Relaxed structures: InGa3Al3N7

One point defect at a time was put into InGa3Al3N7: N vacancy (site 4 of 7); Al vacancy (site 1 of 3); Ga vacancy (site 2 of 3). The perfect cell has 42 atoms. Its lattice was held, and the atoms relaxed.

InGa3Al3N7 (R3m), relaxed in r2SCAN+rVV10:
{"group": "R3m", "cell": {"a": 3.181, "c": 54.97}, "sites": [["Al", "3a", 0, 0, 0.1459], ["Al", "3a", 0, 0, 0.2854], ["Al", "3a", 0, 0, 0.9975], ["Ga", "3a", 0, 0, 0.5726], ["Ga", "3a", 0, 0, 0.7104], ["Ga", "3a", 0, 0, 0.8587], ["In", "3a", 0, 0, 0.4283], ["N", "3a", 0, 0, 0.1122], ["N", "3a", 0, 0, 0.2513], ["N", "3a", 0, 0, 0.389], ["N", "3a", 0, 0, 0.5373], ["N", "3a", 0, 0, 0.6749], ["N", "3a", 0, 0, 0.8232], ["N", "3a", 0, 0, 0.9631]]}

A neutral N vacancy (site 4 of 7) in InGa3Al3N7 (R3m), 42-atom cell, relaxed in r2SCAN:
41
Lattice="-4.7785 2.7589 0 0 5.5178 0 1.5928 -0.9196 -18.3591" pbc="T T T"
Al -3.186 1.839 -18.213
Al 0 1.839 -18.213
Al -1.593 4.598 -18.211
N -3.186 1.839 -16.313
N 0 1.839 -16.313
N -1.593 4.598 -16.309
Al 0.002 0.001 -15.722
Al -1.593 2.757 -15.722
Al -3.188 5.519 -15.722
N 0.006 0.004 -13.832
N -1.593 2.752 -13.832
N -3.192 5.521 -13.832
Ga -3.173 3.686 -13.181
Ga -0.013 3.686 -13.181
Ga -1.593 6.423 -13.181
N -3.17 3.688 -11.229
N -0.016 3.688 -11.229
N -1.593 6.42 -11.229
Ga -3.186 1.839 -10.639
Ga 0 1.839 -10.639
Ga -1.593 4.598 -10.438
N -3.185 1.839 -8.675
N 0 1.839 -8.675
Al 0.103 0.059 -8.041
Al -1.592 2.64 -8.041
Al -3.289 5.577 -8.042
N -1.593 2.783 -6.235
N -3.164 5.505 -6.235
N -0.021 5.505 -6.235
In -1.593 0.931 -5.223
In -3.195 3.673 -5.223
In 0.01 3.673 -5.223
N -3.185 3.679 -3.051
N -0.001 3.679 -3.051
N -1.593 6.437 -3.051
Ga -3.186 1.839 -2.402
Ga 0 1.839 -2.402
Ga -1.593 4.598 -2.401
N -3.186 1.839 -0.434
N 0 1.839 -0.434
N -1.593 4.598 -0.433

A neutral N vacancy (site 4 of 7) in InGa3Al3N7 (R3m), 42-atom cell, relaxed in PBEsol:
41
Lattice="-4.7815 2.7606 0 0 5.5212 0 1.5938 -0.9202 -18.3567" pbc="T T T"
Al -3.188 1.84 -18.216
Al 0 1.84 -18.216
Al -1.594 4.601 -18.214
N -3.188 1.841 -16.312
N 0 1.84 -16.312
N -1.594 4.601 -16.308
Al 0.002 0.001 -15.72
Al -1.594 2.758 -15.72
Al -3.19 5.522 -15.72
N 0.006 0.004 -13.825
N -1.594 2.753 -13.825
N -3.194 5.525 -13.825
Ga -3.175 3.688 -13.176
Ga -0.013 3.688 -13.176
Ga -1.594 6.427 -13.176
N -3.171 3.69 -11.223
N -0.017 3.69 -11.222
N -1.594 6.423 -11.223
Ga -3.188 1.84 -10.63
Ga 0 1.84 -10.63
Ga -1.594 4.601 -10.436
N -3.187 1.84 -8.669
N 0 1.84 -8.669
Al 0.088 0.05 -8.042
Al -1.593 2.659 -8.042
Al -3.275 5.571 -8.042
N -1.594 2.786 -6.224
N -3.166 5.508 -6.224
N -0.022 5.508 -6.224
In -1.594 0.932 -5.223
In -3.198 3.675 -5.223
In 0.011 3.675 -5.223
N -1.594 0.92 -3.059
N -3.188 3.681 -3.059
N 0 3.681 -3.059
Ga -3.188 1.84 -2.409
Ga 0 1.84 -2.409
Ga -1.594 4.601 -2.409
N -3.188 1.84 -0.441
N 0 1.841 -0.441
N -1.594 4.601 -0.441

A neutral N vacancy (site 4 of 7) in InGa3Al3N7 (R3m), 42-atom cell, relaxed in r2SCAN+rVV10:
41
Lattice="-4.7714 2.7548 0 0 5.5096 0 1.5905 -0.9183 -18.3233" pbc="T T T"
Al -3.181 1.837 -18.179
Al 0 1.836 -18.179
Al -1.591 4.591 -18.177
N -3.181 1.837 -16.281
N 0 1.836 -16.281
N -1.591 4.591 -16.277
Al 0.002 0.001 -15.69
Al -1.591 2.753 -15.69
Al -3.183 5.511 -15.69
N 0.007 0.004 -13.803
N -1.591 2.747 -13.803
N -3.188 5.514 -13.803
Ga -3.168 3.681 -13.154
Ga -0.013 3.681 -13.154
Ga -1.591 6.413 -13.154
N -3.164 3.683 -11.206
N -0.017 3.683 -11.206
N -1.591 6.409 -11.206
Ga -3.181 1.837 -10.619
Ga 0 1.837 -10.619
Ga -1.591 4.592 -10.414
N -3.181 1.837 -8.658
N 0 1.836 -8.658
Al 0.098 0.056 -8.028
Al -1.59 2.642 -8.028
Al -3.279 5.566 -8.029
N -1.59 2.78 -6.222
N -3.159 5.497 -6.223
N -0.022 5.497 -6.222
In -1.59 0.93 -5.212
In -3.191 3.667 -5.212
In 0.011 3.667 -5.213
N -1.59 0.918 -3.046
N -3.18 3.673 -3.046
N -0.001 3.673 -3.046
Ga -3.181 1.836 -2.399
Ga 0 1.837 -2.399
Ga -1.591 4.591 -2.398
N -3.181 1.836 -0.434
N 0 1.837 -0.434
N -1.591 4.591 -0.433

A neutral Al vacancy (site 1 of 3) in InGa3Al3N7 (R3m), 42-atom cell, spin-polarized, relaxed in r2SCAN:
41
Lattice="-4.7785 2.7589 0 0 5.5178 0 1.5928 -0.9196 -18.3591" pbc="T T T"
Al -0.002 1.871 -18.181
Al 1.564 4.584 -18.181
N -3.178 1.835 -16.305
N 0.007 1.835 -16.305
N -1.585 4.594 -16.09
Al 0.031 0.01 -15.714
Al -1.586 2.727 -15.714
Al -3.203 5.528 -15.712
N 0.011 -0.001 -13.827
N -1.586 2.75 -13.827
N -3.183 5.516 -13.826
Ga -3.175 3.677 -13.169
Ga 0.002 3.678 -13.17
Ga -1.586 6.429 -13.169
N -3.18 3.676 -11.232
N 0.005 3.676 -11.233
N -1.588 6.434 -11.232
Ga -3.181 1.837 -10.58
Ga 0.004 1.836 -10.58
Ga -1.588 4.595 -10.578
N -3.182 1.838 -8.629
N 0.003 1.837 -8.629
N -1.589 4.596 -8.628
Al 0.004 -0.002 -8.043
Al -1.59 2.757 -8.043
Al -3.183 5.516 -8.048
N 0.002 0 -6.187
N -1.592 2.757 -6.187
N -3.185 5.518 -6.196
In -3.183 3.682 -5.238
In 0.003 3.677 -5.238
In -1.595 6.434 -5.238
N -3.189 3.695 -3.088
N 0.004 3.676 -3.089
N -1.609 6.432 -3.088
Ga -3.192 1.842 -2.435
Ga -0.006 1.843 -2.435
Ga -1.6 4.602 -2.4
N -0.274 1.687 -0.55
N -3.191 2.153 -0.55
N -1.387 4.479 -0.522

A neutral Al vacancy (site 1 of 3) in InGa3Al3N7 (R3m), 42-atom cell, spin-polarized, relaxed in PBEsol:
41
Lattice="-4.7815 2.7606 0 0 5.5212 0 1.5938 -0.9202 -18.3567" pbc="T T T"
Al 0.001 1.842 -18.177
Al -3.189 7.36 -18.177
N -3.187 1.84 -16.298
N 0.001 1.84 -16.298
N -1.593 4.6 -16.094
Al 0.014 0.007 -15.718
Al -1.593 2.744 -15.718
Al -3.2 5.528 -15.718
N 0.005 0.002 -13.818
N -1.593 2.755 -13.818
N -3.191 5.523 -13.818
Ga -3.181 3.684 -13.173
Ga -0.005 3.684 -13.173
Ga -1.593 6.435 -13.173
N -1.594 0.92 -11.229
N -3.187 3.681 -11.229
N 0 3.681 -11.229
Ga -3.187 1.841 -10.584
Ga 0 1.84 -10.584
Ga -1.593 4.601 -10.582
N -3.188 1.841 -8.628
N -0.001 1.84 -8.628
N -1.593 4.601 -8.627
Al -3.188 5.521 -8.054
Al 0 0 -8.049
Al -1.594 2.76 -8.049
N -0.001 0 -6.182
N -1.594 2.761 -6.182
N -3.189 5.522 -6.191
In -3.188 3.685 -5.228
In 0.002 3.679 -5.227
In -1.598 6.44 -5.228
N -3.188 3.695 -3.094
N 0.011 3.674 -3.093
N -1.606 6.435 -3.094
Ga -3.188 1.841 -2.414
Ga 0 1.841 -2.414
Ga -1.595 4.602 -2.413
N -0.251 1.695 -0.545
N -3.187 2.131 -0.545
N -1.348 4.459 -0.544

A neutral Al vacancy (site 1 of 3) in InGa3Al3N7 (R3m), 42-atom cell, spin-polarized, relaxed in r2SCAN+rVV10:
41
Lattice="-4.7714 2.7548 0 0 5.5096 0 1.5905 -0.9183 -18.3233" pbc="T T T"
Al -0.001 1.868 -18.145
Al 1.563 4.577 -18.145
N -3.173 1.832 -16.272
N 0.008 1.832 -16.272
N -1.583 4.587 -16.067
Al 0.03 0.009 -15.685
Al -1.583 2.724 -15.685
Al -3.198 5.519 -15.683
N 0.01 -0.002 -13.8
N -1.584 2.747 -13.8
N -3.177 5.507 -13.8
Ga -3.17 3.671 -13.144
Ga 0.002 3.672 -13.145
Ga -1.584 6.419 -13.144
N -1.586 0.915 -11.211
N -3.176 3.671 -11.211
N 0.005 3.67 -11.211
Ga -3.176 1.834 -10.56
Ga 0.004 1.834 -10.56
Ga -1.585 4.588 -10.559
N -3.178 1.835 -8.613
N 0.003 1.834 -8.613
N -1.587 4.589 -8.612
Al 0.003 -0.002 -8.029
Al -1.588 2.753 -8.029
Al -3.178 5.508 -8.033
N 0.002 0 -6.175
N -1.589 2.753 -6.175
N -3.181 5.51 -6.183
In -3.179 3.676 -5.226
In 0.002 3.672 -5.225
In -1.592 6.424 -5.226
N -3.184 3.688 -3.081
N 0.002 3.672 -3.081
N -1.605 6.423 -3.081
Ga -0.004 1.841 -2.429
Ga -1.599 4.596 -2.394
Ga -3.187 7.347 -2.429
N -0.265 1.688 -0.545
N -3.185 2.141 -0.545
N -1.395 4.478 -0.518

A neutral Ga vacancy (site 2 of 3) in InGa3Al3N7 (R3m), 42-atom cell, spin-polarized, relaxed in r2SCAN:
41
Lattice="-4.7785 2.7589 0 0 5.5178 0 1.5928 -0.9196 -18.3591" pbc="T T T"
Al -3.185 1.839 -18.227
Al 0 1.839 -18.227
Al -1.593 4.598 -18.229
N -3.186 1.839 -16.341
N 0 1.839 -16.341
N -1.593 4.598 -16.344
Al 0 0 -15.739
Al -1.593 2.759 -15.739
Al -3.185 5.518 -15.739
N -1.593 2.763 -13.865
N -3.182 5.516 -13.865
N -0.004 5.516 -13.865
Ga -3.177 3.684 -13.198
Ga -0.009 3.684 -13.197
Ga -1.593 6.427 -13.198
N -1.593 1.118 -11.301
N -3.357 3.579 -11.301
N 0.171 3.58 -11.301
Ga -3.186 1.839 -10.529
Ga 0 1.84 -10.529
N -3.186 1.839 -8.602
N 0 1.839 -8.602
N -1.593 4.598 -8.419
Al 0.015 0.008 -8.028
Al -1.593 2.742 -8.028
Al -3.2 5.526 -8.028
N 0.006 0.003 -6.164
N -1.593 2.752 -6.164
N -3.191 5.521 -6.164
In -3.18 3.681 -5.222
In -0.005 3.681 -5.222
In -1.593 6.431 -5.222
N -3.185 3.679 -3.06
N -0.001 3.679 -3.06
N -1.593 6.437 -3.06
Ga -3.186 1.839 -2.411
Ga 0 1.839 -2.411
Ga -1.593 4.598 -2.409
N -3.186 1.839 -0.459
N 0 1.839 -0.459
N -1.593 4.598 -0.458

A neutral Ga vacancy (site 2 of 3) in InGa3Al3N7 (R3m), 42-atom cell, spin-polarized, relaxed in PBEsol:
41
Lattice="-4.7815 2.7606 0 0 5.5212 0 1.5938 -0.9202 -18.3567" pbc="T T T"
Al -3.187 1.841 -18.229
Al 0 1.84 -18.229
Al -1.594 4.601 -18.231
N -3.188 1.84 -16.339
N 0 1.84 -16.339
N -1.594 4.601 -16.342
Al 0 0 -15.737
Al -1.594 2.761 -15.737
Al -3.188 5.521 -15.737
N -1.594 2.767 -13.858
N -3.183 5.518 -13.858
N -0.006 5.518 -13.858
Ga -3.18 3.686 -13.188
Ga -0.008 3.686 -13.187
Ga -1.594 6.432 -13.188
N -1.594 1.119 -11.297
N -3.36 3.581 -11.297
N 0.171 3.582 -11.296
Ga -3.188 1.84 -10.531
Ga 0 1.841 -10.531
N -3.187 1.84 -8.601
N 0 1.84 -8.601
N -1.594 4.601 -8.409
Al 0.011 0.006 -8.033
Al -1.594 2.748 -8.033
Al -3.198 5.527 -8.033
N 0.007 0.004 -6.158
N -1.593 2.753 -6.158
N -3.194 5.525 -6.158
In -3.181 3.684 -5.22
In -0.006 3.684 -5.22
In -1.594 6.433 -5.22
N -3.187 3.681 -3.064
N 0 3.681 -3.064
N -1.594 6.441 -3.064
Ga -3.188 1.84 -2.416
Ga 0 1.84 -2.416
Ga -1.594 4.601 -2.413
N -3.188 1.841 -0.464
N 0 1.84 -0.464
N -1.594 4.601 -0.463

A neutral Ga vacancy (site 2 of 3) in InGa3Al3N7 (R3m), 42-atom cell, spin-polarized, relaxed in r2SCAN+rVV10:
41
Lattice="-4.7714 2.7548 0 0 5.5096 0 1.5905 -0.9183 -18.3233" pbc="T T T"
Al -3.181 1.837 -18.193
Al 0 1.836 -18.193
Al -1.591 4.591 -18.194
N -3.181 1.837 -16.309
N 0 1.836 -16.309
N -1.591 4.591 -16.31
Al 0 0 -15.707
Al -1.59 2.755 -15.707
Al -3.181 5.51 -15.707
N -1.591 2.758 -13.835
N -3.179 5.508 -13.835
N -0.003 5.508 -13.835
Ga -3.17 3.679 -13.169
Ga -0.011 3.679 -13.168
Ga -1.591 6.415 -13.169
N -1.59 1.104 -11.273
N -3.342 3.58 -11.273
N 0.16 3.58 -11.273
Ga -3.181 1.836 -10.509
Ga 0 1.837 -10.509
N -3.181 1.836 -8.585
N 0 1.836 -8.585
N -1.59 4.591 -8.412
Al 0.015 0.008 -8.016
Al -1.59 2.738 -8.016
Al -3.195 5.518 -8.016
N 0.005 0.003 -6.155
N -1.59 2.749 -6.155
N -3.186 5.512 -6.155
In -3.176 3.676 -5.212
In -0.004 3.676 -5.212
In -1.59 6.423 -5.212
N -3.18 3.673 -3.056
N 0 3.673 -3.056
N -1.591 6.427 -3.056
Ga -3.181 1.837 -2.408
Ga 0 1.836 -2.408
Ga -1.59 4.591 -2.406
N -3.181 1.837 -0.459
N 0 1.836 -0.459
N -1.59 4.591 -0.458
